Relaxed structures: TiPt3Si6

One point defect at a time was put into TiPt3Si6: Si vacancy (site 5 of 6); Pt vacancy (site 1 of 3); Pt interstitial. The perfect cell has 30 atoms. Its lattice was held, and the atoms relaxed.

A neutral Si vacancy (site 5 of 6) in TiPt3Si6 (P3m1), 30-atom cell, relaxed in r2SCAN:
{"group": "P31m", "cell": {"a": 6.615, "c": 12.751}, "sites": [["Pt", "3c", 0, 0.3322, 0.3653], ["Pt", "3c", 0, 0.3395, 0.1505], ["Pt", "3c", 0, 0.6662, 0.6324], ["Si", "1a", 0, 0, 0.726], ["Si", "2b", "1/3", "2/3", 0.2562], ["Si", "2b", "1/3", "2/3", 0.7279], ["Si", "3c", 0, 0.3317, 0.5565], ["Si", "3c", 0, 0.3318, 0.9624], ["Si", "3c", 0, 0.6652, 0.4366], ["Si", "3c", 0, 0.6697, 0.0601], ["Ti", "3c", 0, 0.6639, 0.8528]]}

A neutral Si vacancy (site 5 of 6) in TiPt3Si6 (P3m1), 30-atom cell, relaxed in PBEsol:
{"group": "P31m", "cell": {"a": 6.584, "c": 12.731}, "sites": [["Pt", "3c", 0, 0.3305, 0.3642], ["Pt", "3c", 0, 0.3381, 0.1505], ["Pt", "3c", 0, 0.6659, 0.633], ["Si", "1a", 0, 0, 0.7284], ["Si", "2b", "1/3", "2/3", 0.2555], ["Si", "2b", "1/3", "2/3", 0.73], ["Si", "3c", 0, 0.3314, 0.5567], ["Si", "3c", 0, 0.332, 0.9612], ["Si", "3c", 0, 0.6637, 0.4362], ["Si", "3c", 0, 0.6689, 0.0604], ["Ti", "3c", 0, 0.6645, 0.8528]]}

A neutral Pt vacancy (site 1 of 3) in TiPt3Si6 (P3m1), 30-atom cell, relaxed in r2SCAN:
{"group": "P31m", "cell": {"a": 6.615, "c": 12.751}, "sites": [["Pt", "1a", 0, 0, 0.1717], ["Pt", "2b", "1/3", "2/3", 0.1506], ["Pt", "2b", "1/3", "2/3", 0.3635], ["Pt", "3c", 0, 0.3252, 0.6358], ["Si", "1a", 0, 0, 0.5056], ["Si", "1a", 0, 0, 0.9727], ["Si", "2b", "1/3", "2/3", 0.5583], ["Si", "2b", "1/3", "2/3", 0.962], ["Si", "3c", 0, 0.3298, 0.4395], ["Si", "3c", 0, 0.3318, 0.0601], ["Si", "3c", 0, 0.6609, 0.7259], ["Si", "3c", 0, 0.6693, 0.2563], ["Ti", "3c", 0, 0.3248, 0.8549]]}

A neutral Pt vacancy (site 1 of 3) in TiPt3Si6 (P3m1), 30-atom cell, relaxed in PBEsol:
{"group": "P31m", "cell": {"a": 6.584, "c": 12.731}, "sites": [["Pt", "1a", 0, 0, 0.1715], ["Pt", "2b", "1/3", "2/3", 0.1506], ["Pt", "2b", "1/3", "2/3", 0.363], ["Pt", "3c", 0, 0.3241, 0.6349], ["Si", "1a", 0, 0, 0.5159], ["Si", "1a", 0, 0, 0.9708], ["Si", "2b", "1/3", "2/3", 0.5582], ["Si", "2b", "1/3", "2/3", 0.9607], ["Si", "3c", 0, 0.3235, 0.4365], ["Si", "3c", 0, 0.3314, 0.0603], ["Si", "3c", 0, 0.6605, 0.7275], ["Si", "3c", 0, 0.6703, 0.2575], ["Ti", "3c", 0, 0.3248, 0.8543]]}

A neutral Pt interstitial in TiPt3Si6 (P3m1), 30-atom cell, relaxed in r2SCAN:
{"group": "P31m", "cell": {"a": 6.615, "c": 12.751}, "sites": [["Pt", "1a", 0, 0, 0.8769], ["Pt", "3c", 0, 0.3296, 0.1539], ["Pt", "3c", 0, 0.3314, 0.364], ["Pt", "3c", 0, 0.6602, 0.6286], ["Si", "1a", 0, 0, 0.2602], ["Si", "1a", 0, 0, 0.6982], ["Si", "2b", "1/3", "2/3", 0.2578], ["Si", "2b", "1/3", "2/3", 0.7225], ["Si", "3c", 0, 0.3257, 0.9666], ["Si", "3c", 0, 0.3293, 0.5539], ["Si", "3c", 0, 0.6588, 0.0637], ["Si", "3c", 0, 0.6642, 0.4359], ["Ti", "3c", 0, 0.6256, 0.8522]]}

A neutral Pt interstitial in TiPt3Si6 (P3m1), 30-atom cell, relaxed in PBEsol:
{"group": "P31m", "cell": {"a": 6.584, "c": 12.731}, "sites": [["Pt", "1a", 0, 0, 0.8786], ["Pt", "3c", 0, 0.3295, 0.1538], ["Pt", "3c", 0, 0.3314, 0.3632], ["Pt", "3c", 0, 0.6599, 0.6293], ["Si", "1a", 0, 0, 0.2591], ["Si", "1a", 0, 0, 0.6998], ["Si", "2b", "1/3", "2/3", 0.2567], ["Si", "2b", "1/3", "2/3", 0.7243], ["Si", "3c", 0, 0.3273, 0.9656], ["Si", "3c", 0, 0.329, 0.5542], ["Si", "3c", 0, 0.6594, 0.0639], ["Si", "3c", 0, 0.6641, 0.4358], ["Ti", "3c", 0, 0.6254, 0.8518]]}
